Relaxed structures: WV2C

A uniaxial stress strained WV2C along [100]. Positive strain is tensile. Indices refer to the conventional cell of the ordered crystal (Cmcm). The atoms and the rest of the lattice relaxed, so that the only stress is the imposed one.

WV2C (Cmcm), relaxed in PBEsol (Quantum ESPRESSO):
{"group": "Cmcm", "cell": {"a": 2.997, "b": 8.629, "c": 6.848}, "sites": [["C", "4c", 0, 0.2421, 0.25], ["V", "8f", 0, 0.3471, 0.5568], ["W", "4c", 0, 0.0508, 0.75]]}

WV2C (Cmcm), +1% uniaxial strain along [100], relaxed in r2SCAN (VASP):
{"group": "Cmcm", "cell": {"a": 3.055, "b": 8.648, "c": 6.872}, "sites": [["C", "4c", 0, 0.2398, 0.25], ["V", "8f", 0, 0.3471, 0.5565], ["W", "4c", 0, 0.0482, 0.75]]}

WV2C (Cmcm), +1% uniaxial strain along [100], relaxed in PBEsol (Quantum ESPRESSO):
{"group": "Cmcm", "cell": {"a": 3.027, "b": 8.604, "c": 6.823}, "sites": [["C", "4c", 0, 0.2415, 0.25], ["V", "8f", 0, 0.3471, 0.5568], ["W", "4c", 0, 0.0501, 0.75]]}

WV2C (Cmcm), +2% uniaxial strain along [100], relaxed in r2SCAN (VASP):
{"group": "Cmcm", "cell": {"a": 3.085, "b": 8.625, "c": 6.849}, "sites": [["C", "4c", 0, 0.2394, 0.25], ["V", "8f", 0, 0.3471, 0.5566], ["W", "4c", 0, 0.0473, 0.75]]}

WV2C (Cmcm), +2% uniaxial strain along [100], relaxed in PBEsol (Quantum ESPRESSO):
{"group": "Cmcm", "cell": {"a": 3.057, "b": 8.578, "c": 6.8}, "sites": [["C", "4c", 0, 0.2408, 0.25], ["V", "8f", 0, 0.3471, 0.5568], ["W", "4c", 0, 0.0494, 0.75]]}

WV2C (Cmcm), +3% uniaxial strain along [100], relaxed in r2SCAN (VASP):
{"group": "Cmcm", "cell": {"a": 3.115, "b": 8.6, "c": 6.828}, "sites": [["C", "4c", 0, 0.2389, 0.25], ["V", "8f", 0, 0.3471, 0.5567], ["W", "4c", 0, 0.0466, 0.75]]}

WV2C (Cmcm), +3% uniaxial strain along [100], relaxed in PBEsol (Quantum ESPRESSO):
{"group": "Cmcm", "cell": {"a": 3.087, "b": 8.549, "c": 6.781}, "sites": [["C", "4c", 0, 0.2402, 0.25], ["V", "8f", 0, 0.3471, 0.5569], ["W", "4c", 0, 0.0487, 0.75]]}

WV2C (Cmcm), +3% uniaxial strain along [100], other dimensions held, relaxed in r2SCAN (VASP):
{"group": "Cmcm", "cell": {"a": 3.115, "b": 8.668, "c": 6.9}, "sites": [["C", "4c", 0, 0.2387, 0.25], ["V", "8f", 0, 0.3469, 0.5568], ["W", "4c", 0, 0.0471, 0.75]]}

WV2C (Cmcm), +3% uniaxial strain along [100], other dimensions held, relaxed in PBEsol (Quantum ESPRESSO):
{"group": "Cmcm", "cell": {"a": 3.087, "b": 8.629, "c": 6.848}, "sites": [["C", "4c", 0, 0.2407, 0.25], ["V", "8f", 0, 0.3469, 0.5571], ["W", "4c", 0, 0.0494, 0.75]]}
